Relaxed structures: SnGe2Si4

One point defect at a time was put into SnGe2Si4: Si vacancy (site 7 of 8); Ge-on-Sn antisite (next to 2 Ge and 2 Si). The perfect cell has 28 atoms. Its lattice was held, and the atoms relaxed.

A neutral Si vacancy (site 7 of 8) in SnGe2Si4 (Imm2), 28-atom cell, relaxed in r2SCAN:
27
Lattice="-4.0052 3.9997 0 4.0052 3.9997 0 2.0026 1.9999 -19.8833" pbc="T T T"
Si 0.055 5.743 -18.594
Si 3.947 5.746 -18.597
Si -2.004 5.803 -17.282
Si 1.999 5.824 -17.199
Si 2.004 3.82 -15.896
Si 1.999 7.849 -15.888
Ge 0.001 3.891 -14.499
Ge -0.003 7.895 -14.49
Ge 0.005 5.909 -13.033
Ge 3.997 5.92 -13.025
Ge -1.998 5.989 -11.596
Ge 1.996 5.991 -11.583
Sn -2.022 4.016 -9.909
Sn 2.019 4.009 -9.911
Si 0 4.092 -8.312
Si 4.003 4.124 -8.251
Si -0.002 6.09 -6.992
Si -0.006 2.168 -6.917
Ge 2.054 2.192 -5.531
Ge 1.944 6.193 -5.53
Si -2.169 4.216 -4.142
Si 2.156 4.214 -4.14
Sn -0.007 3.936 -2.753
Sn -0.002 0.826 -2.011
Si -0.003 6.041 -1.251
Si -1.99 5.726 -0.055
Si 1.987 5.729 -0.059

A neutral Si vacancy (site 7 of 8) in SnGe2Si4 (Imm2), 28-atom cell, relaxed in PBEsol:
27
Lattice="-3.9987 3.9941 0 3.9987 3.9941 0 1.9993 1.9971 -19.8115" pbc="T T T"
Si 0.06 5.745 -18.551
Si 3.941 5.748 -18.557
Si -1.998 5.803 -17.252
Si 1.999 5.828 -17.158
Si 2.003 3.817 -15.866
Si 1.996 7.849 -15.852
Ge 0.004 3.889 -14.468
Ge -0.004 7.889 -14.454
Ge 0.007 5.898 -12.996
Ge 3.989 5.914 -12.985
Ge -1.994 5.981 -11.555
Ge 1.99 5.984 -11.538
Sn 2.02 3.998 -9.861
Sn 1.971 8.003 -9.857
Si -0.002 4.073 -8.271
Si 3.993 4.113 -8.188
Si -0.012 2.159 -6.863
Si -0.005 6.062 -6.948
Ge 2.048 2.175 -5.483
Ge 1.934 6.167 -5.479
Si -2.206 4.193 -4.097
Si 2.198 4.189 -4.09
Sn -0.008 3.922 -2.739
Sn 0.002 0.835 -1.966
Si -0.001 6.06 -1.271
Si -1.997 5.73 -0.083
Si 1.996 5.736 -0.087

A neutral Ge-on-Sn antisite (next to 2 Ge and 2 Si) in SnGe2Si4 (Imm2), 28-atom cell, relaxed in r2SCAN:
28
Lattice="-4.0052 3.9997 0 4.0052 3.9997 0 2.0026 1.9999 -19.8833" pbc="T T T"
Si -0.003 4.003 -19.725
Si 0.003 7.996 -19.725
Si 0 6 -18.384
Si 4.005 6 -18.39
Si 2.002 2.007 -17.052
Si 2.004 5.993 -17.052
Si 2.003 4 -15.702
Si 2.003 7.999 -15.739
Ge -0.023 4 -14.341
Ge 0.023 7.999 -14.341
Ge 0 6 -12.898
Ge 4.005 6 -12.899
Ge 2.003 2.086 -11.47
Ge 2.003 5.914 -11.47
Sn -2.003 4 -9.933
Ge 2.003 4 -9.93
Si 0.089 4 -8.447
Si 3.916 4 -8.447
Si 0 2 -7.127
Si 0 6 -7.127
Ge -2.002 5.973 -5.737
Ge 2.002 6.026 -5.737
Si 2.003 4 -4.387
Si -2.003 4 -4.34
Sn 0.013 3.998 -2.766
Sn 3.993 4.001 -2.766
Si 0 2 -1.156
Si 0 6 -1.161

A neutral Ge-on-Sn antisite (next to 2 Ge and 2 Si) in SnGe2Si4 (Imm2), 28-atom cell, relaxed in PBEsol:
28
Lattice="-3.9987 3.9941 0 3.9987 3.9941 0 1.9993 1.9971 -19.8115" pbc="T T T"
Si -0.004 3.999 -19.653
Si 0.004 7.984 -19.653
Si 0 5.991 -18.32
Si 3.999 5.991 -18.328
Si 1.998 2.006 -16.997
Si 2.001 5.983 -16.997
Si 1.999 3.994 -15.653
Si 1.999 7.988 -15.694
Ge -0.025 3.995 -14.298
Ge 0.025 7.987 -14.298
Ge 0 5.991 -12.856
Ge 3.999 5.991 -12.857
Ge 1.999 2.083 -11.429
Ge 1.999 5.905 -11.429
Sn -1.999 3.994 -9.891
Ge 1.999 3.994 -9.89
Si 0.09 3.994 -8.41
Si 3.909 3.994 -8.41
Si 0 1.997 -7.097
Si 0 5.991 -7.098
Ge -1.998 5.962 -5.713
Ge 1.998 6.021 -5.713
Si 1.999 3.994 -4.371
Si -1.999 3.994 -4.315
Sn 0.016 3.992 -2.751
Sn 3.983 3.996 -2.751
Si 0 5.991 -1.154
Si 0 1.997 -1.146
